Relaxed structures: MoO3

The amount of Ge in MoO3 was varied, by putting it in place of one Mo atom in cells of 32 and 16 atoms. In each cell the atoms and the lattice relaxed.

Ge substituting for Mo in MoO3 (Pnma), 25% Ge, spin-polarized, relaxed in r2SCAN+rVV10:
16
Lattice="0 3.6535 0 -0.0187 0 3.879 13.6085 0 -0.1404" pbc="T T T"
O 12.863 0.913 -0.108
O 0.867 2.74 0.048
O 5.56 2.74 0.008
Ge 1.303 0.913 0.092
O 3.083 0.913 0.055
Mo 8.234 0.913 1.593
O 9.897 0.913 1.76
O 12.405 2.74 1.75
O 5.855 0.913 1.859
O 7.692 2.74 1.89
O 1.24 0.913 2.012
O 3.638 2.74 1.999
Mo 5.301 2.74 2.158
Mo 12.234 2.74 3.473
O 7.994 0.913 3.741
O 10.573 2.74 3.701

Ge substituting for Mo in MoO3 (Pnma), 25% Ge, spin-polarized, relaxed in rVV10:
16
Lattice="0 3.7049 0 -0.1178 0 3.9197 13.9645 0 -0.4878" pbc="T T T"
O 13.17 0.926 -0.267
O 0.843 2.779 0.294
Ge 1.319 0.926 0.361
Mo 8.425 0.926 1.348
O 5.972 0.926 1.548
O 10.103 0.926 1.549
O 3.734 2.779 1.613
O 7.859 2.779 1.622
O 12.662 2.779 1.606
Mo 5.415 2.779 1.821
O 1.293 0.926 2.243
Mo 12.457 2.779 3.345
O 8.118 0.926 3.507
O 10.765 2.779 3.531
O 5.594 2.779 3.582
O 2.925 0.926 3.671
